Relaxed structures: Sc5SbSe5

Films of Sc5SbSe5 with (100) faces were cut to different thicknesses. Each has the bulk's composition, and bare surfaces. Indices refer to the conventional cell of the ordered crystal (C2/m). The in-plane lattice was held at the bulk's, and all atoms relaxed.

Sc5SbSe5 (C2/m), relaxed in PBEsol (our DFT code):
{"group": "C2/m", "cell": {"a": 12.121, "b": 5.474, "c": 7.688, "beta": 108.07}, "sites": [["Sb", "2b", 0, 0.5, 0], ["Sc", "2a", 0, 0, 0], ["Sc", "4i", 0.1682, 0.5, 0.82], ["Sc", "4i", 0.1696, 0.5, 0.3463], ["Se", "2d", 0, 0.5, 0.5], ["Se", "4i", 0.1609, 0, 0.3365], ["Se", "4i", 0.1695, 0, 0.8359]]}

Sc5SbSe5 (C2/m), relaxed in LDA (CP2K):
{"group": "C2/m", "cell": {"a": 12.005, "b": 5.42, "c": 7.61, "beta": 108.08}, "sites": [["Sb", "2b", 0, 0.5, 0], ["Sc", "2a", 0, 0, 0], ["Sc", "4i", 0.1681, 0.5, 0.8204], ["Sc", "4i", 0.1697, 0.5, 0.346], ["Se", "2d", 0, 0.5, 0.5], ["Se", "4i", 0.1609, 0, 0.3365], ["Se", "4i", 0.169, 0, 0.835]]}

The (100) surface of Sc5SbSe5 (C2/m), 5.8 Å film, relaxed in r2SCAN (our DFT code):
11
Lattice="5.5411 0 0 0 7.7992 0 0 0 16.9087" pbc="T T F"
Se 2.771 4.003 6.384
Se 2.771 7.78 6.384
Sc 0 0.217 6.644
Sc 0 3.767 6.644
Se 0 1.992 8.454
Sb 0 5.892 8.454
Sc 2.771 5.892 8.454
Sc 0 0.217 10.265
Sc 0 3.767 10.265
Se 2.771 4.003 10.524
Se 2.771 7.78 10.524

The (100) surface of Sc5SbSe5 (C2/m), 5.8 Å film, relaxed in PBEsol (our DFT code):
11
Lattice="5.4745 0 0 0 7.6876 0 0 0 16.9087" pbc="T T F"
Se 2.737 3.929 6.404
Se 2.737 7.686 6.404
Sc 0 0.199 6.649
Sc 0 3.728 6.649
Se 0 1.963 8.454
Sb 0 5.807 8.454
Sc 2.737 5.807 8.454
Sc 0 0.199 10.26
Sc 0 3.728 10.26
Se 2.737 3.929 10.504
Se 2.737 7.685 10.504

The (100) surface of Sc5SbSe5 (C2/m), 5.8 Å film, relaxed in LDA (CP2K):
11
Lattice="5.4201 0 0 0 7.6101 0 0 0 16.9087" pbc="T T F"
Se 2.71 0.013 6.429
Se 2.71 3.875 6.429
Sc 0 0.192 6.663
Sc 0 3.696 6.663
Se 0 1.944 8.454
Sb 0 5.749 8.454
Sc 2.71 5.749 8.454
Sc 0 0.192 10.245
Sc 0 3.696 10.245
Se 2.71 0.013 10.48
Se 2.71 3.875 10.48

The (100) surface of Sc5SbSe5 (C2/m), 11.5 Å film, relaxed in r2SCAN (our DFT code):
22
Lattice="5.5411 0 0 0 7.7992 0 0 0 22.6697" pbc="T T F"
Se 2.771 0.087 6.265
Se 2.771 3.922 6.268
Sc 0 0.343 6.637
Sc 0 3.676 6.65
Sc 2.771 5.903 7.997
Sb 0 5.915 8.325
Se 0 2.001 8.582
Se 2.771 0.032 10.305
Sc 0 3.905 10.422
Se 2.771 4.005 10.362
Sc 0 0.117 10.456
Sc 2.771 1.96 12.214
Sc 2.771 5.97 12.248
Se 0 5.871 12.308
Se 0 2.044 12.365
Se 2.771 0.076 14.088
Sb 2.771 3.96 14.345
Sc 0 3.972 14.673
Sc 2.771 1.733 16.033
Sc 2.771 6.199 16.02
Se 0 1.989 16.405
Se 0 5.953 16.402

The (100) surface of Sc5SbSe5 (C2/m), 11.5 Å film, relaxed in PBEsol (our DFT code):
22
Lattice="5.4745 0 0 0 7.6876 0 0 0 22.6697" pbc="T T F"
Se 2.737 0.1 6.377
Se 2.737 3.847 6.373
Sc 0 0.296 6.725
Sc 0 3.659 6.732
Sc 2.737 5.813 8.145
Sb 0 5.824 8.417
Se 0 1.975 8.623
Se 2.737 0.058 10.263
Se 2.737 3.926 10.331
Sc 0 0.117 10.501
Sc 0 3.843 10.483
Sc 2.737 1.929 12.169
Sc 2.737 5.891 12.187
Se 0 5.808 12.338
Se 0 1.989 12.407
Se 2.737 0.072 14.047
Sb 2.737 3.91 14.253
Sc 0 3.921 14.525
Sc 2.737 1.751 15.944
Sc 2.737 6.075 15.938
Se 0 1.946 16.293
Se 0 5.887 16.297

The (100) surface of Sc5SbSe5 (C2/m), 11.5 Å film, relaxed in LDA (CP2K):
22
Lattice="5.4201 0 0 0 7.6101 0 0 0 22.6697" pbc="T T F"
Se 2.71 0.106 6.441
Se 2.71 3.799 6.438
Sc 0 0.286 6.763
Sc 0 3.627 6.769
Sc 2.71 5.753 8.207
Sb 0 5.764 8.439
Se 0 1.955 8.641
Se 2.71 0.062 10.277
Se 2.71 3.883 10.342
Sc 0 0.114 10.501
Sc 0 3.805 10.483
Sc 2.71 1.912 12.169
Sc 2.71 5.831 12.186
Se 0 5.753 12.328
Se 0 1.964 12.393
Se 2.71 0.071 14.028
Sb 2.71 3.872 14.231
Sc 0 3.883 14.463
Sc 2.71 1.739 15.907
Sc 2.71 6.009 15.901
Se 0 1.92 16.229
Se 0 5.837 16.232

The (100) surface of Sc5SbSe5 (C2/m), 17.3 Å film, relaxed in r2SCAN (our DFT code):
33
Lattice="5.5411 0 0 0 7.7992 0 0 0 28.4308" pbc="T T F"
Se 2.771 0.092 6.224
Se 2.771 3.927 6.205
Sc 0 0.354 6.593
Sc 0 3.677 6.59
Sc 2.771 5.895 7.925
Sb 0 5.918 8.277
Se 0 2.016 8.53
Se 2.771 0.055 10.289
Sc 0 0.136 10.382
Sc 0 3.906 10.352
Se 2.771 4.029 10.361
Sc 2.771 1.949 12.218
Se 0 5.914 12.238
Sc 2.771 6.021 12.248
Se 0 2.018 12.306
Se 2.771 0.084 14.215
Sc 0 3.984 14.215
Sb 2.771 3.984 14.215
Se 0 5.95 16.125
Sc 2.771 1.947 16.182
Se 0 2.054 16.192
Sc 2.771 6.018 16.213
Sc 0 0.032 18.049
Se 2.771 0.113 18.141
Se 2.771 3.939 18.07
Sc 0 4.061 18.078
Se 0 5.952 19.901
Sb 0 2.05 20.153
Sc 2.771 2.072 20.506
Sc 0 4.29 21.841
Sc 0 7.614 21.838
Se 2.771 0.077 22.206
Se 2.771 4.041 22.225

The (100) surface of Sc5SbSe5 (C2/m), 17.3 Å film, relaxed in PBEsol (our DFT code):
33
Lattice="5.4745 0 0 0 7.6876 0 0 0 28.4308" pbc="T T F"
Se 2.737 0.105 6.387
Se 2.737 3.842 6.365
Sc 0 0.301 6.723
Sc 0 3.658 6.713
Sc 2.737 5.802 8.124
Sb 0 5.821 8.407
Se 0 1.986 8.613
Se 2.737 0.069 10.297
Se 2.737 3.952 10.389
Sc 0 0.128 10.464
Sc 0 3.842 10.459
Sc 2.737 1.913 12.227
Se 0 5.85 12.303
Sc 2.737 5.939 12.255
Se 0 1.953 12.384
Se 2.737 0.083 14.215
Sc 0 3.927 14.215
Sb 2.737 3.927 14.215
Se 0 5.901 16.046
Se 0 2.003 16.127
Sc 2.737 1.915 16.176
Sc 2.737 5.94 16.203
Sc 0 0.039 17.967
Se 2.737 3.902 18.042
Sc 0 4.012 17.971
Se 2.737 0.097 18.133
Se 0 5.867 19.818
Sb 0 2.033 20.024
Sc 2.737 2.052 20.307
Sc 0 4.196 21.718
Sc 0 7.553 21.708
Se 2.737 0.062 22.044
Se 2.737 4.011 22.066

The (100) surface of Sc5SbSe5 (C2/m), 17.3 Å film, relaxed in LDA (CP2K):
33
Lattice="5.4201 0 0 0 7.6101 0 0 0 28.4308" pbc="T T F"
Se 2.71 0.113 6.478
Se 2.71 3.798 6.458
Sc 0 0.29 6.79
Sc 0 3.63 6.781
Sc 2.71 5.746 8.216
Sb 0 5.763 8.46
Se 0 1.967 8.659
Se 2.71 0.072 10.332
Se 2.71 3.906 10.418
Sc 0 0.125 10.495
Sc 0 3.805 10.489
Sc 2.71 1.895 12.248
Se 0 5.794 12.323
Sc 2.71 5.876 12.273
Se 0 1.933 12.399
Se 2.71 0.082 14.215
Sc 0 3.887 14.215
Sb 2.71 3.887 14.215
Se 0 5.841 16.032
Se 0 1.981 16.108
Sc 2.71 1.898 16.158
Sc 2.71 5.88 16.182
Sc 0 0.039 17.936
Sc 0 3.969 17.941
Se 2.71 3.868 18.012
Se 2.71 0.092 18.098
Se 0 5.808 19.772
Sb 0 2.012 19.97
Sc 2.71 2.029 20.215
Sc 0 4.144 21.65
Sc 0 7.484 21.641
Se 2.71 0.051 21.952
Se 2.71 3.977 21.972
